Tetragonal YAl3Te4 from first principles

YAl3Te4 was modelled from YIn3Te4 (I422; itself made from InTe by substitution) by replacing In by Al.

How was it computed?
Structure relaxed by r2SCAN in the program VASP. Relaxed separately: PBE (VASP) and the machine-learned potential SevenNet-0.

Computing times, on virtual CPUs of a shared server
Method | k-points | Work | Runs | Total CPU time
r2SCAN (VASP) | 7×7×7 | 4 cells of 8 atoms, relaxed | 28 | 2.7 h
PBE (VASP) | 7×7×7 | 4 cells of 8 atoms, relaxed | 20 | 48 min
r2SCAN+rVV10 (VASP) | 7×7×7 | 4 cells of 8 atoms, fixed geometry | 4 | 65 min
SevenNet-0 | n/a | 4 cells of 8 atoms, relaxed, some with phonons | 69 | 0.8 min
This crystal was computed as one of a series. A total includes any relaxation, mostly from another method's geometry, and further runs for band edges, spin states, other properties or references, whose cells and meshes can differ.

A machine-learned potential finds that this structure, once disturbed, distorts and gains at least 93 meV per atom. The density of states is a broadened average over interpolated bands, and can be 20% or more from the value at the Fermi level itself.

Where are the atoms?
{"space_group": "I422 (No. 97)", "abc_angstrom": [8.169, 8.169, 6.637], "angles": [90, 90, 90], "sites": [["Y", "2a", 0, 0, 0], ["Al", "2b", 0, 0, 0.5], ["Al", "4c", 0, 0.5, 0], ["Te", "8j", 0.1804, 0.3196, 0.25]]}

What does the calculation predict?
Property | Method and value
Formation energy (eV/atom) | r2SCAN gives −0.419, PBE gives −0.365, SevenNet-0 gives −0.447
Volume per atom (Å³) | r2SCAN gives 27.68, PBE gives 26.85, SevenNet-0 gives 27.71
Density of states at E_F (states/eV per atom) | r2SCAN gives 0.57, PBE gives 0.55

It has no band gap in r2SCAN.

What is known of its stability?
At 0 K, SevenNet-0 finds it unstable, with imaginary vibration at the zone centre (down to 79i cm⁻¹).